Relaxed structures: UV2O6

The amount of Nb in UV2O6 was varied, by putting it in place of one V atom in cells of 27 and 18 atoms. In each cell the atoms and the lattice relaxed.

UV2O6 (P-31m), spin-polarized, relaxed in HSE06:
{"group": "P-31m", "cell": {"a": 4.993, "c": 4.729}, "sites": [["O", "6k", 0, 0.3473, 0.273], ["U", "1a", 0, 0, 0], ["V", "2d", "1/3", "2/3", 0.5]]}

Nb substituting for V in UV2O6 (P-31m), 16.7% Nb, spin-polarized, relaxed in PBEsol:
{"group": "R32", "cell": {"a": 8.611, "c": 14.546}, "sites": [["Nb", "3b", 0, 0, 0.5], ["O", "18f", 0.0974, 0.8776, 0.5771], ["O", "18f", 0.101, 0.8836, 0.2408], ["O", "18f", 0.1087, 0.2179, 0.9098], ["U", "9d", 0, 0.3358, 0], ["V", "6c", 0, 0, 0.1662], ["V", "9e", 0, 0.6539, 0.5]]}

Nb substituting for V in UV2O6 (P-31m), 16.7% Nb, spin-polarized, relaxed in r2SCAN:
{"group": "R32", "cell": {"a": 8.704, "c": 14.485}, "sites": [["Nb", "3a", 0, 0, 0], ["O", "18f", 0.0962, 0.8789, 0.0765], ["O", "18f", 0.0987, 0.8815, 0.7406], ["O", "18f", 0.1083, 0.2185, 0.4112], ["U", "9e", 0, 0.3368, 0.5], ["V", "6c", 0, 0, 0.3352], ["V", "9d", 0, 0.6529, 0]]}

Nb substituting for V in UV2O6 (P-31m), 16.7% Nb, spin-polarized, relaxed in HSE06:
{"group": "R32", "cell": {"a": 8.749, "c": 14.256}, "sites": [["Nb", "3b", 0, 0, 0.5], ["O", "18f", 0.0966, 0.8808, 0.5765], ["O", "18f", 0.1026, 0.8824, 0.2412], ["O", "18f", 0.1089, 0.2213, 0.9116], ["U", "9d", 0, 0.3362, 0], ["V", "6c", 0, 0, 0.1646], ["V", "9e", 0, 0.6558, 0.5]]}

Nb substituting for V in UV2O6 (P-31m), 25% Nb, spin-polarized, relaxed in PBEsol:
{"group": "P312", "cell": {"a": 5.001, "c": 9.676}, "sites": [["Nb", "1a", 0, 0, 0], ["O", "6l", 0.3331, 0.0151, 0.3879], ["O", "6l", 0.3366, 0.0101, 0.8833], ["U", "2h", "1/3", "2/3", 0.2582], ["V", "1b", 0, 0, 0.5], ["V", "1e", "2/3", "1/3", 0], ["V", "1f", "2/3", "1/3", 0.5]]}

Nb substituting for V in UV2O6 (P-31m), 25% Nb, spin-polarized, relaxed in LDA+U:
{"group": "P312", "cell": {"a": 4.962, "c": 9.696}, "sites": [["Nb", "1a", 0, 0, 0], ["O", "6l", 0.3329, 0.019, 0.3892], ["O", "6l", 0.3385, 0.0133, 0.8844], ["U", "2h", "1/3", "2/3", 0.2581], ["V", "1b", 0, 0, 0.5], ["V", "1e", "2/3", "1/3", 0], ["V", "1f", "2/3", "1/3", 0.5]]}

Nb substituting for V in UV2O6 (P-31m), 25% Nb, spin-polarized, relaxed in r2SCAN:
{"group": "P312", "cell": {"a": 5.081, "c": 9.588}, "sites": [["Nb", "1a", 0, 0, 0], ["O", "6l", 0.3326, 0.0124, 0.8853], ["O", "6l", 0.333, 0.016, 0.3855], ["U", "2h", "1/3", "2/3", 0.2617], ["V", "1b", 0, 0, 0.5], ["V", "1e", "2/3", "1/3", 0], ["V", "1f", "2/3", "1/3", 0.5]]}

Nb substituting for V in UV2O6 (P-31m), 25% Nb, spin-polarized, relaxed in HSE06:
{"group": "P312", "cell": {"a": 5.105, "c": 9.474}, "sites": [["Nb", "1a", 0, 0, 0], ["O", "6l", 0.3291, 0.0109, 0.8858], ["O", "6l", 0.3333, 0.0082, 0.3841], ["U", "2h", "1/3", "2/3", 0.2625], ["V", "1b", 0, 0, 0.5], ["V", "1e", "2/3", "1/3", 0], ["V", "1f", "2/3", "1/3", 0.5]]}
